Relaxed structures: NiAl5

Films of NiAl5 with (100) faces were cut to different thicknesses. Each has the bulk's composition, and bare surfaces. The in-plane lattice was held at the bulk's, and all atoms relaxed.

NiAl5 (Cmmm), relaxed in PBE (VASP):
{"group": "Cmmm", "cell": {"a": 3.892, "b": 11.806, "c": 3.913}, "sites": [["Al", "2b", 0, 0.5, 0], ["Al", "4i", 0, 0.1605, 0], ["Al", "4j", 0, 0.3422, 0.5], ["Ni", "2d", 0, 0, 0.5]]}

The (100) surface of NiAl5 (Cmmm), 3.9 Å film, relaxed in PBE (VASP):
12
Lattice="11.8057 0 0 0 3.9133 0 0 0 14.9507" pbc="T T F"
Al 0 0 6.024
Al 2.202 1.957 6.254
Al 9.604 1.957 6.254
Al 4.242 0 6.693
Al 7.564 0 6.693
Ni 0 1.957 7.451
Ni 5.903 1.957 7.5
Al 1.661 0 8.258
Al 10.145 0 8.258
Al 3.701 1.957 8.696
Al 8.105 1.957 8.696
Al 5.903 0 8.926

The (100) surface of NiAl5 (Cmmm), 5.9 Å film, relaxed in PBE (VASP):
18
Lattice="11.8057 0 0 0 3.9133 0 0 0 16.9013" pbc="T T F"
Al 4.151 0 6.352
Al 7.655 0 6.352
Al 1.969 1.957 6.406
Al 9.836 1.957 6.406
Al 0 0 6.564
Ni 5.903 1.957 6.94
Al 1.949 0 8.451
Al 5.903 0 8.451
Al 9.857 0 8.451
Ni 0 1.957 8.451
Al 3.946 1.957 8.451
Al 7.86 1.957 8.451
Ni 5.903 1.957 9.962
Al 0 0 10.337
Al 4.151 0 10.55
Al 7.655 0 10.55
Al 1.969 1.957 10.495
Al 9.836 1.957 10.495

The (100) surface of NiAl5 (Cmmm), 7.8 Å film, relaxed in PBE (VASP):
24
Lattice="11.8057 0 0 0 3.9133 0 0 0 18.852" pbc="T T F"
Al 4.318 0 6.328
Al 7.488 0 6.328
Al 2.077 1.957 6.329
Al 9.728 1.957 6.329
Al 0 0 6.456
Ni 5.903 1.957 6.998
Al 1.961 0 8.33
Al 9.844 0 8.33
Ni 0 1.957 8.546
Al 3.982 1.957 8.473
Al 7.823 1.957 8.473
Al 5.903 0 8.636
Al 0 0 10.216
Ni 5.903 1.957 10.306
Al 1.921 1.957 10.379
Al 9.885 1.957 10.379
Al 3.942 0 10.522
Al 7.864 0 10.522
Ni 0 1.957 11.854
Al 5.903 0 12.396
Al 1.585 0 12.524
Al 10.221 0 12.524
Al 3.826 1.957 12.523
Al 7.98 1.957 12.523
